Relaxed structures: TiMoSe2Te2

In TiMoSe2Te2, every Mo atom was replaced by Nb or Re. Each began in the structure of TiMoSe2Te2, and the atoms and the lattice relaxed within its symmetry.

TiNbSe2Te2 (C2/m), relaxed in rev-vdW-DF2 (VASP):
{"group": "C2/m", "cell": {"a": 27.212, "b": 3.574, "c": 6.2, "beta": 101.53}, "sites": [["Nb", "4i", 0.1358, 0.5, 0.2849], ["Se", "4i", 0.1939, 0, 0.5111], ["Se", "4i", 0.1941, 0.5, 0.005], ["Te", "4i", 0.0644, 0, 0.3923], ["Te", "4i", 0.0644, 0.5, 0.8872], ["Ti", "4i", 0.1372, 0, 0.7905]]}

TiNbSe2Te2 (C2/m), relaxed in vdW-DF2 (VASP):
{"group": "C2/m", "cell": {"a": 28.674, "b": 3.743, "c": 6.506, "beta": 102.33}, "sites": [["Nb", "4i", 0.137, 0.5, 0.295], ["Se", "4i", 0.1918, 0.5, 0.0155], ["Se", "4i", 0.1919, 0, 0.5228], ["Te", "4i", 0.0678, 0.5, 0.8963], ["Te", "4i", 0.0678, 0, 0.3983], ["Ti", "4i", 0.1374, 0, 0.8007]]}

TiReSe2Te2 (C2/m), relaxed in rev-vdW-DF2 (VASP):
{"group": "C2/m", "cell": {"a": 27.282, "b": 3.448, "c": 6.053, "beta": 102.11}, "sites": [["Re", "4i", 0.1331, 0.5, 0.9683], ["Se", "4i", 0.1921, 0, 0.8593], ["Se", "4i", 0.1938, 0.5, 0.3507], ["Te", "4i", 0.063, 0.5, 0.2275], ["Te", "4i", 0.0659, 0, 0.7332], ["Ti", "4i", 0.136, 0, 0.4571]]}

TiReSe2Te2 (C2/m), relaxed in vdW-DF2 (VASP):
{"group": "C2/m", "cell": {"a": 28.774, "b": 3.617, "c": 6.356, "beta": 102.03}, "sites": [["Re", "4i", 0.1335, 0.5, 0.9648], ["Se", "4i", 0.1901, 0, 0.8553], ["Se", "4i", 0.1913, 0.5, 0.3453], ["Te", "4i", 0.0672, 0.5, 0.2292], ["Te", "4i", 0.0694, 0, 0.7349], ["Ti", "4i", 0.1369, 0, 0.4557]]}
